Computed properties of BiNO2F6 (Cmmm)

The starting structure is a calculated one, made by putting other elements into a structure from the Materials Project or the Crystallography Open Database and relaxing it with the learned potential PET-OMat.

HSE06+D3: hybrid DFT (VASP), gave the structure
r2SCAN+D3(BJ): meta-GGA DFT (our DFT code), relaxed for itself
SevenNet-l3i5+D3(BJ): machine-learned potential, relaxed for itself

Computing times, on virtual CPUs of a shared AMD EPYC server
Method | k-points | One run
HSE06+D3 (VASP) | 3×3×2 | not given
r2SCAN+D3(BJ) (our DFT code) | 6×6×5 | 31 s on 1 CPU
rSCAN (GPAW) | 6×6×5 | not given
r2SCAN-L (VASP) | 6×6×5 | not given
HSEsol (our DFT code) | 3×3×3 | 30 s on 1 CPU
HSE06+BSE (VASP) | 6×6×5 | not given
SevenNet-l3i5+D3(BJ) | n/a | under 1 s on 1 CPU
One run is the wall time to compute the 10-atom cell from scratch, at fixed geometry with those k-points, plus any analysis of its bands, orbitals and charges, which differs between methods. Semilocal runs correct the energies, forces and stresses of HSE06+D3 (VASP) for a coarse k-mesh, and a single run's time leaves them out. The time of a method with +BSE in its name includes its semilocal bands and screening, but not the run whose gap it borrows.

Spin-orbit coupling is left out of the properties listed below, though the crystal holds Bi. HSE06+D3 (VASP): In tests on layered crystals, this functional mostly had a layer's own lattice within 1%, but put the layers 2 to 3% too far apart. The HSE06+D3 k-mesh is coarse, which can put its gap about 0.1 eV off.

The crystal is orthorhombic (Cmmm). Its primitive cell in fractional coordinates:
a, b, c = 5.058, 5.058, 5.77 Å; α, β, γ = 90°, 90°, 92.86°
N 0.5 0.5 0.5
O 0.653 0.347 0.5
O 0.347 0.653 0.5
F 0.7292 0.2708 0
F 0.2708 0.7292 0
F 0.1985 0.1985 0.2503
F 0.8015 0.8015 0.7497
F 0.8015 0.8015 0.2503
F 0.1985 0.1985 0.7497
Bi 0 0 0

Bi has 6 F at 1.98 to 2.00 Å.

Property | HSE06+D3 | r2SCAN+D3(BJ) | SevenNet-l3i5+D3(BJ)
Band gap (eV) | 5.26 | 3.66 | n/a
Formation energy (eV/atom) | n/a | −1.462 | −1.393
Volume per atom (Å³) | 14.74 | 13.98 | 15.38
Harmonic-mean electron mass (m_e) | n/a | 0.977 | n/a
Highest TO phonon at Γ (cm⁻¹) | 2605 | 2453 | 2480

In HSE06+D3 the conduction edge is mainly F p and Bi s. In VASP, rVV10 gives a band gap of 2.23 eV (while in our DFT code it gives 2.43 eV). Local-orbital PBEsol+D3(BJ) in the program SIESTA disagrees on the band gap, giving 1.99 eV. Excitons were added by the Bethe-Salpeter equation (HSE06+BSE, in VASP), on r2SCAN bands moved rigidly to the gap of HSE06+D3. In tests, such excitons' binding energies lay 10 to 90% above those of published calculations. The ions are held still. In a polar crystal their screening weakens the real binding, at times severalfold if it is well under 1 eV. HSE06's gap is often 1 to 3 eV too narrow in a wide-gap crystal, and about 1 eV in a thin film, which puts the excitons too low by as much, and an index up to 15% too high. In HSE06+BSE, the lowest direct exciton's binding energy is 3.33 eV and the lowest bright exciton's energy is 2.75 eV. The binding energy counts from the smallest direct gap, and that exciton is dark or weak.

At 0 K, HSE06+D3 finds a vibration that is very soft or unstable.